Relaxed structures: TaMoCo5Pt

In TaMoCo5Pt, one Ta atom in 4 was replaced by Nb or Hf. All runs used one cell of 32 atoms, in which the atoms and the lattice relaxed.

TaMoCo5Pt (Amm2), spin-polarized, relaxed in r2SCAN:
{"group": "Amm2", "cell": {"a": 4.235, "b": 5.261, "c": 8.905}, "sites": [["Co", "2b", 0.5, 0, 0.1644], ["Co", "4d", 0, 0.2401, 0.0827], ["Co", "4e", 0.5, 0.2479, 0.4192], ["Mo", "2a", 0, 0, 0.335], ["Pt", "2a", 0, 0, 0.8395], ["Ta", "2b", 0.5, 0, 0.6574]]}

Nb substituting for Ta in TaMoCo5Pt (Amm2), 1 in 4, spin-polarized, relaxed in r2SCAN:
{"group": "Cmm2", "cell": {"a": 8.472, "b": 10.521, "c": 8.907}, "sites": [["Co", "2a", 0, 0, 0.8356], ["Co", "2b", 0, 0.5, 0.8356], ["Co", "4e", 0, 0.1239, 0.5808], ["Co", "4e", 0, 0.1261, 0.0807], ["Co", "4e", 0, 0.2498, 0.3357], ["Co", "4e", 0, 0.3741, 0.0806], ["Co", "4e", 0, 0.376, 0.5808], ["Co", "8f", 0.2498, 0.13, 0.4173], ["Co", "8f", 0.25, 0.12, 0.9173], ["Mo", "4c", 0.25, 0.25, 0.165], ["Mo", "4d", 0.2499, 0, 0.6649], ["Nb", "2b", 0, 0.5, 0.3433], ["Pt", "4c", 0.25, 0.25, 0.6606], ["Pt", "4d", 0.2497, 0, 0.1605], ["Ta", "2a", 0, 0, 0.3425], ["Ta", "4e", 0, 0.25, 0.8426]]}

Nb substituting for Ta in TaMoCo5Pt (Amm2), 1 in 4, spin-polarized, relaxed in PBEsol:
{"group": "Cmm2", "cell": {"a": 8.273, "b": 10.506, "c": 8.867}, "sites": [["Co", "2a", 0, 0, 0.8368], ["Co", "2b", 0, 0.5, 0.8368], ["Co", "4e", 0, 0.1236, 0.581], ["Co", "4e", 0, 0.1263, 0.0809], ["Co", "4e", 0, 0.2499, 0.3368], ["Co", "4e", 0, 0.3738, 0.0809], ["Co", "4e", 0, 0.3764, 0.5808], ["Co", "8f", 0.2499, 0.3684, 0.4168], ["Co", "8f", 0.25, 0.1183, 0.9169], ["Mo", "4c", 0.25, 0.25, 0.1656], ["Mo", "4d", 0.25, 0, 0.6654], ["Nb", "2b", 0, 0.5, 0.3441], ["Pt", "4c", 0.25, 0.25, 0.6585], ["Pt", "4d", 0.25, 0, 0.1586], ["Ta", "2a", 0, 0, 0.3434], ["Ta", "4e", 0, 0.25, 0.8436]]}

Hf substituting for Ta in TaMoCo5Pt (Amm2), 1 in 4, spin-polarized, relaxed in r2SCAN:
{"group": "Cmm2", "cell": {"a": 8.495, "b": 10.542, "c": 8.923}, "sites": [["Co", "2a", 0, 0, 0.8357], ["Co", "2b", 0, 0.5, 0.8357], ["Co", "4e", 0, 0.1235, 0.582], ["Co", "4e", 0, 0.1262, 0.0801], ["Co", "4e", 0, 0.2477, 0.3356], ["Co", "4e", 0, 0.3736, 0.0782], ["Co", "4e", 0, 0.374, 0.5835], ["Co", "8f", 0.2466, 0.1318, 0.4183], ["Co", "8f", 0.2497, 0.1198, 0.9169], ["Hf", "2b", 0, 0.5, 0.341], ["Mo", "4c", 0.25, 0.25, 0.1655], ["Mo", "4d", 0.2496, 0.5, 0.6646], ["Pt", "4c", 0.25, 0.25, 0.6615], ["Pt", "4d", 0.2477, 0, 0.1588], ["Ta", "2a", 0, 0, 0.3428], ["Ta", "4e", 0, 0.25, 0.8423]]}

Hf substituting for Ta in TaMoCo5Pt (Amm2), 1 in 4, spin-polarized, relaxed in PBEsol:
{"group": "Cmm2", "cell": {"a": 8.295, "b": 10.527, "c": 8.881}, "sites": [["Co", "2a", 0, 0, 0.8365], ["Co", "2b", 0, 0.5, 0.8371], ["Co", "4e", 0, 0.1239, 0.5817], ["Co", "4e", 0, 0.1265, 0.0803], ["Co", "4e", 0, 0.2478, 0.337], ["Co", "4e", 0, 0.3732, 0.0788], ["Co", "4e", 0, 0.3745, 0.584], ["Co", "8f", 0.2472, 0.1333, 0.4178], ["Co", "8f", 0.2497, 0.1184, 0.9163], ["Hf", "2b", 0, 0.5, 0.3424], ["Mo", "4c", 0.25, 0.25, 0.1664], ["Mo", "4d", 0.2492, 0.5, 0.6647], ["Pt", "4c", 0.25, 0.25, 0.6593], ["Pt", "4d", 0.2481, 0, 0.1567], ["Ta", "2a", 0, 0, 0.3434], ["Ta", "4e", 0, 0.2502, 0.8433]]}
